Relaxed structures: Hg2Zn2S3Se

Biaxial strain was applied to Hg2Zn2S3Se in the (11-20) plane. Positive strain is tensile. Indices refer to the conventional cell of the ordered crystal (P3m1). The atoms and the rest of the lattice relaxed, so that the only stress is the imposed one.

Hg2Zn2S3Se (P3m1), relaxed in LDA (SIESTA):
{"group": "P3m1", "cell": {"a": 3.967, "c": 26.512}, "sites": [["Hg", "1b", "1/3", "2/3", 0.0047], ["Hg", "1b", "1/3", "2/3", 0.5028], ["Hg", "1c", "2/3", "1/3", 0.2591], ["Hg", "1c", "2/3", "1/3", 0.8729], ["S", "1a", 0, 0, 0.221], ["S", "1a", 0, 0, 0.4652], ["S", "1b", "1/3", "2/3", 0.5973], ["S", "1c", "2/3", "1/3", 0.3534], ["S", "1c", "2/3", "1/3", 0.7096], ["S", "1c", "2/3", "1/3", 0.9658], ["Se", "1a", 0, 0, 0.8263], ["Se", "1b", "1/3", "2/3", 0.1029], ["Zn", "1a", 0, 0, 0.1347], ["Zn", "1a", 0, 0, 0.3784], ["Zn", "1a", 0, 0, 0.734], ["Zn", "1c", "2/3", "1/3", 0.6223]]}

Hg2Zn2S3Se (P3m1), -1.2% biaxial strain in the (11-20) plane, relaxed in PBE (VASP):
{"group": "Cm", "cell": {"a": 6.975, "b": 4.127, "c": 26.723, "beta": 90.0}, "sites": [["Hg", "2a", 0.0019, 0, 0.5022], ["Hg", "2a", 0.3253, 0, 0.2581], ["Hg", "2a", 0.3393, 0, 0.8723], ["Hg", "2a", 0.4994, 0.5, 0.0043], ["S", "2a", 0.1631, 0.5, 0.4652], ["S", "2a", 0.1634, 0.5, 0.2205], ["S", "2a", 0.3228, 0, 0.3536], ["S", "2a", 0.3375, 0, 0.7104], ["S", "2a", 0.338, 0, 0.9663], ["S", "2a", 0.4992, 0.5, 0.5979], ["Se", "2a", 0.002, 0, 0.1036], ["Se", "2a", 0.1776, 0.5, 0.8273], ["Zn", "2a", 0.1579, 0.5, 0.3779], ["Zn", "2a", 0.1658, 0.5, 0.1335], ["Zn", "2a", 0.1725, 0.5, 0.7349], ["Zn", "2a", 0.3343, 0, 0.6225]]}

Hg2Zn2S3Se (P3m1), -1.2% biaxial strain in the (11-20) plane, relaxed in LDA (SIESTA):
{"group": "Cm", "cell": {"a": 6.791, "b": 4.032, "c": 26.179, "beta": 90.0}, "sites": [["Hg", "2a", 0.0012, 0, 0.5023], ["Hg", "2a", 0.3228, 0, 0.2587], ["Hg", "2a", 0.3435, 0, 0.8724], ["Hg", "2a", 0.4993, 0.5, 0.0043], ["S", "2a", 0.1616, 0.5, 0.4656], ["S", "2a", 0.1618, 0.5, 0.2214], ["S", "2a", 0.3194, 0, 0.354], ["S", "2a", 0.3381, 0, 0.7099], ["S", "2a", 0.3389, 0, 0.9662], ["S", "2a", 0.4984, 0.5, 0.5978], ["Se", "2a", 0.0026, 0, 0.1034], ["Se", "2a", 0.1824, 0.5, 0.8265], ["Zn", "2a", 0.1557, 0.5, 0.3781], ["Zn", "2a", 0.1654, 0.5, 0.1344], ["Zn", "2a", 0.1742, 0.5, 0.7334], ["Zn", "2a", 0.3347, 0, 0.6218]]}

Hg2Zn2S3Se (P3m1), +1.2% biaxial strain in the (11-20) plane, relaxed in PBE (VASP):
{"group": "Cm", "cell": {"a": 7.144, "b": 4.026, "c": 27.372, "beta": 90.0}, "sites": [["Hg", "2a", 0.0012, 0, 0.4972], ["Hg", "2a", 0.1586, 0.5, 0.7415], ["Hg", "2a", 0.1719, 0.5, 0.1271], ["Hg", "2a", 0.4999, 0.5, 0.9952], ["S", "2a", 0.0003, 0, 0.4028], ["S", "2a", 0.1573, 0.5, 0.6472], ["S", "2a", 0.1711, 0.5, 0.2901], ["S", "2a", 0.1712, 0.5, 0.0343], ["S", "2a", 0.3297, 0, 0.5354], ["S", "2a", 0.3298, 0, 0.7802], ["Se", "2a", 0.0011, 0, 0.8971], ["Se", "2a", 0.3431, 0, 0.173], ["Zn", "2a", 0.1685, 0.5, 0.3768], ["Zn", "2a", 0.3254, 0, 0.6215], ["Zn", "2a", 0.3317, 0, 0.866], ["Zn", "2a", 0.3391, 0, 0.2643]]}

Hg2Zn2S3Se (P3m1), +1.2% biaxial strain in the (11-20) plane, relaxed in LDA (SIESTA):
{"group": "Cm", "cell": {"a": 6.956, "b": 3.907, "c": 26.815, "beta": 90.0}, "sites": [["Hg", "2a", 0.0011, 0, 0.4968], ["Hg", "2a", 0.1571, 0.5, 0.7406], ["Hg", "2a", 0.1734, 0.5, 0.1268], ["Hg", "2a", 0.4999, 0.5, 0.995], ["S", "2a", 0.1553, 0.5, 0.6471], ["S", "2a", 0.1711, 0.5, 0.2907], ["S", "2a", 0.1721, 0.5, 0.0345], ["S", "2a", 0.3287, 0, 0.5351], ["S", "2a", 0.3292, 0, 0.7793], ["S", "2a", 0.4992, 0.5, 0.4031], ["Se", "2a", 0.002, 0, 0.8975], ["Se", "2a", 0.3455, 0, 0.1738], ["Zn", "2a", 0.1687, 0.5, 0.3774], ["Zn", "2a", 0.3247, 0, 0.6212], ["Zn", "2a", 0.3316, 0, 0.8649], ["Zn", "2a", 0.3405, 0, 0.2656]]}

Hg2Zn2S3Se (P3m1), +2.4% biaxial strain in the (11-20) plane, relaxed in PBE (VASP):
{"group": "Cm", "cell": {"a": 7.229, "b": 3.984, "c": 27.696, "beta": 90.0}, "sites": [["Hg", "2a", 0.0006, 0, 0.9951], ["Hg", "2a", 0.0014, 0, 0.497], ["Hg", "2a", 0.1515, 0.5, 0.7414], ["Hg", "2a", 0.1776, 0.5, 0.1269], ["S", "2a", 0.001, 0, 0.403], ["S", "2a", 0.149, 0.5, 0.6476], ["S", "2a", 0.1749, 0.5, 0.2903], ["S", "2a", 0.1758, 0.5, 0.0346], ["S", "2a", 0.3257, 0, 0.5356], ["S", "2a", 0.3265, 0, 0.7805], ["Se", "2a", 0.0017, 0, 0.8974], ["Se", "2a", 0.3526, 0, 0.173], ["Zn", "2a", 0.1701, 0.5, 0.3765], ["Zn", "2a", 0.3179, 0, 0.6212], ["Zn", "2a", 0.33, 0, 0.8658], ["Zn", "2a", 0.3438, 0, 0.2639]]}

Hg2Zn2S3Se (P3m1), +2.4% biaxial strain in the (11-20) plane, relaxed in LDA (SIESTA):
{"group": "Cm", "cell": {"a": 7.038, "b": 3.855, "c": 27.133, "beta": 90.0}, "sites": [["Hg", "2a", 0.0023, 0, 0.4966], ["Hg", "2a", 0.1487, 0.5, 0.7404], ["Hg", "2a", 0.1788, 0.5, 0.1265], ["Hg", "2a", 0.4998, 0.5, 0.9948], ["S", "2a", 0.1459, 0.5, 0.6476], ["S", "2a", 0.1748, 0.5, 0.2909], ["S", "2a", 0.1767, 0.5, 0.0348], ["S", "2a", 0.3249, 0, 0.5354], ["S", "2a", 0.3257, 0, 0.7797], ["S", "2a", 0.4989, 0.5, 0.4035], ["Se", "2a", 0.0033, 0, 0.8979], ["Se", "2a", 0.3555, 0, 0.1738], ["Zn", "2a", 0.1706, 0.5, 0.377], ["Zn", "2a", 0.3177, 0, 0.621], ["Zn", "2a", 0.3299, 0, 0.8647], ["Zn", "2a", 0.3465, 0, 0.265]]}

Hg2Zn2S3Se (P3m1), +2.4% biaxial strain in the (11-20) plane, other dimensions held, relaxed in PBE (VASP):
{"group": "Cm", "cell": {"a": 7.229, "b": 4.076, "c": 27.696, "beta": 90.0}, "sites": [["Hg", "2a", 0.001, 0, 0.4975], ["Hg", "2a", 0.1604, 0.5, 0.7419], ["Hg", "2a", 0.1708, 0.5, 0.1272], ["Hg", "2a", 0.4999, 0.5, 0.9955], ["S", "2a", 0.0006, 0, 0.4029], ["S", "2a", 0.1584, 0.5, 0.6475], ["S", "2a", 0.1705, 0.5, 0.29], ["S", "2a", 0.1708, 0.5, 0.0343], ["S", "2a", 0.3299, 0, 0.5353], ["S", "2a", 0.331, 0, 0.7802], ["Se", "2a", 0.0012, 0, 0.8972], ["Se", "2a", 0.3419, 0, 0.1724], ["Zn", "2a", 0.1679, 0.5, 0.3766], ["Zn", "2a", 0.3257, 0, 0.6213], ["Zn", "2a", 0.3322, 0, 0.866], ["Zn", "2a", 0.3378, 0, 0.2638]]}

Hg2Zn2S3Se (P3m1), +2.4% biaxial strain in the (11-20) plane, other dimensions held, relaxed in LDA (SIESTA):
{"group": "Cm", "cell": {"a": 7.038, "b": 3.968, "c": 27.133, "beta": 90.0}, "sites": [["Hg", "2a", 0.0002, 0, 0.9954], ["Hg", "2a", 0.0008, 0, 0.4974], ["Hg", "2a", 0.1588, 0.5, 0.7412], ["Hg", "2a", 0.1715, 0.5, 0.1269], ["S", "2a", 0.1572, 0.5, 0.6475], ["S", "2a", 0.1705, 0.5, 0.2905], ["S", "2a", 0.1715, 0.5, 0.0343], ["S", "2a", 0.3293, 0, 0.5349], ["S", "2a", 0.3302, 0, 0.7792], ["S", "2a", 0.4996, 0.5, 0.4034], ["Se", "2a", 0.0018, 0, 0.8976], ["Se", "2a", 0.3431, 0, 0.1729], ["Zn", "2a", 0.1682, 0.5, 0.3772], ["Zn", "2a", 0.3258, 0, 0.6211], ["Zn", "2a", 0.3322, 0, 0.865], ["Zn", "2a", 0.3392, 0, 0.265]]}
